Relaxed structures: Al2InGa2P3As2

Films of Al2InGa2P3As2 with (010) faces were cut to different thicknesses. Each has the bulk's composition, and bare surfaces. Indices refer to the conventional cell of the ordered crystal (Cm). The in-plane lattice was held at the bulk's, and all atoms relaxed.

The (010) surface of Al2InGa2P3As2 (Cm), 4.0 Å film, relaxed in PBE:
20
Lattice="12.0666 0 0 -2.688 9.4758 0 0 0 15.0051" pbc="T T F"
As 3.006 3.216 6.069
As -1.186 8.914 6.205
P 8.23 1.488 6.319
P 4.148 6.952 6.322
P 9.616 5.122 6.508
Ga 3.2 0.987 7.094
Al 4.508 4.803 7.19
Ga 9.819 2.907 7.29
Al -0.924 6.733 7.302
In 5.803 8.624 7.274
Al 6.454 1.995 7.703
In 1.114 3.886 7.731
Ga 2.442 7.645 7.715
Al 11.885 0.065 7.815
Ga 7.889 5.725 7.911
P 4.927 0.384 8.497
P -0.541 2.214 8.683
P 0.853 6.226 8.686
As 6.191 4.176 8.8
As 7.695 7.954 8.936

The (010) surface of Al2InGa2P3As2 (Cm), 6.0 Å film, relaxed in PBE:
30
Lattice="12.0666 0 0 -2.688 9.4758 0 0 0 17.0101" pbc="T T F"
As 2.778 3.243 6.106
P 7.976 1.606 6.35
P 3.817 7.035 6.332
As -1.313 9.006 6.261
P 9.456 5.18 6.363
In 5.754 8.618 6.763
Ga 3.275 0.968 6.873
Ga 9.833 2.927 6.917
Al 4.463 4.844 6.855
Al -0.89 6.683 6.925
P 4.938 0.398 8.505
Al 6.9 1.845 8.505
P -0.579 2.22 8.505
In 1.558 3.686 8.505
As 6.206 4.252 8.505
Ga 8.375 5.568 8.505
P 0.798 6.173 8.505
Ga 2.829 7.504 8.505
As 7.669 7.955 8.505
Al -2.396 9.422 8.505
Ga 3.275 0.968 10.137
Ga 9.833 2.927 10.093
Al -0.89 6.683 10.085
Al 4.463 4.844 10.156
In 5.754 8.618 10.248
P 9.456 5.18 10.647
P 7.976 1.606 10.66
P 3.817 7.035 10.678
As -1.313 9.006 10.749
As 2.778 3.243 10.905

The (010) surface of Al2InGa2P3As2 (Cm), 8.0 Å film, relaxed in PBE:
40
Lattice="12.0666 0 0 -2.688 9.4758 0 0 0 19.0152" pbc="T T F"
As 2.815 3.232 6.066
As -1.305 9.01 6.224
P 7.954 1.605 6.321
P 3.801 7.024 6.349
P 9.462 5.189 6.384
In 5.695 8.635 6.867
Ga 3.226 0.978 6.97
Ga 9.757 2.943 7.015
Al 4.422 4.849 6.958
Al -0.951 6.728 7.061
Al 0.178 0.011 8.344
In 1.433 3.745 8.303
Al 6.811 1.852 8.392
Ga 8.281 5.589 8.416
Ga 2.752 7.524 8.435
P 11.407 2.255 8.544
As 7.617 7.972 8.512
P 4.88 0.403 8.562
As 6.164 4.258 8.57
P 0.732 6.215 8.608
P 8.109 1.477 10.407
As -1.213 8.996 10.445
As 2.928 3.234 10.503
P 9.57 5.141 10.453
P 4.029 6.993 10.471
Ga 3.592 0.851 10.6
Ga 10.129 2.787 10.58
Al -0.566 6.59 10.623
Al 4.867 4.749 10.671
In 6.122 8.483 10.713
Al 6.427 1.99 11.954
Ga 7.915 5.716 12.045
Ga 2.38 7.681 12.001
Al 11.799 0.111 12.057
In 1.005 3.897 12.148
P 4.773 0.451 12.631
P 11.178 2.287 12.667
P 0.577 6.343 12.694
As 6.072 4.273 12.791
As 7.504 7.97 12.949
